Relaxed structures: AlBiO4

One point defect at a time was put into AlBiO4: Al vacancy; Al-on-Bi antisite. The perfect cell has 24 atoms. Its lattice was held, and the atoms relaxed.

A neutral Al vacancy in AlBiO4 (Cmmm), 24-atom cell, spin-polarized, relaxed in r2SCAN:
{"group": "Immm", "cell": {"a": 6.465, "b": 6.554, "c": 12.64}, "sites": [["Al", "2b", 0, 0.5, 0.5], ["Al", "4j", 0, 0.5, 0.2623], ["Bi", "4i", 0, 0, 0.1191], ["Bi", "4i", 0, 0, 0.373], ["O", "4g", 0, 0.2163, 0], ["O", "4h", 0, 0.2059, 0.5], ["O", "8l", 0, 0.2136, 0.2476], ["O", "8m", 0.179, 0.5, 0.3793], ["O", "8m", 0.1848, 0.5, 0.1468]]}

A neutral Al vacancy in AlBiO4 (Cmmm), 24-atom cell, spin-polarized, relaxed in PBEsol:
{"group": "Immm", "cell": {"a": 6.476, "b": 6.577, "c": 12.68}, "sites": [["Al", "2b", 0, 0.5, 0.5], ["Al", "4j", 0, 0.5, 0.2605], ["Bi", "4i", 0, 0, 0.1202], ["Bi", "4i", 0, 0, 0.374], ["O", "4g", 0, 0.2171, 0], ["O", "4h", 0, 0.2074, 0.5], ["O", "8l", 0, 0.2122, 0.2488], ["O", "8m", 0.1781, 0.5, 0.3792], ["O", "8m", 0.185, 0.5, 0.1477]]}

A neutral Al-on-Bi antisite in AlBiO4 (Cmmm), 24-atom cell, spin-polarized, relaxed in r2SCAN:
{"group": "Immm", "cell": {"a": 6.465, "b": 6.554, "c": 12.64}, "sites": [["Al", "2a", 0, 0, 0], ["Al", "4j", 0, 0.5, 0.12], ["Al", "4j", 0, 0.5, 0.3666], ["Bi", "2c", 0, 0, 0.5], ["Bi", "4i", 0, 0, 0.2399], ["O", "4e", 0.1942, 0.5, 0.5], ["O", "4f", 0.1833, 0.5, 0], ["O", "8l", 0, 0.2009, 0.1114], ["O", "8l", 0, 0.2147, 0.3746], ["O", "8m", 0.1798, 0.5, 0.246]]}

A neutral Al-on-Bi antisite in AlBiO4 (Cmmm), 24-atom cell, spin-polarized, relaxed in PBEsol:
{"group": "Immm", "cell": {"a": 6.476, "b": 6.577, "c": 12.68}, "sites": [["Al", "2a", 0, 0, 0], ["Al", "4j", 0, 0.5, 0.1226], ["Al", "4j", 0, 0.5, 0.3768], ["Bi", "2c", 0, 0, 0.5], ["Bi", "4i", 0, 0, 0.2405], ["O", "4e", 0.193, 0.5, 0.5], ["O", "4f", 0.1799, 0.5, 0], ["O", "8l", 0, 0.2031, 0.1114], ["O", "8l", 0, 0.212, 0.3741], ["O", "8m", 0.1774, 0.5, 0.2488]]}
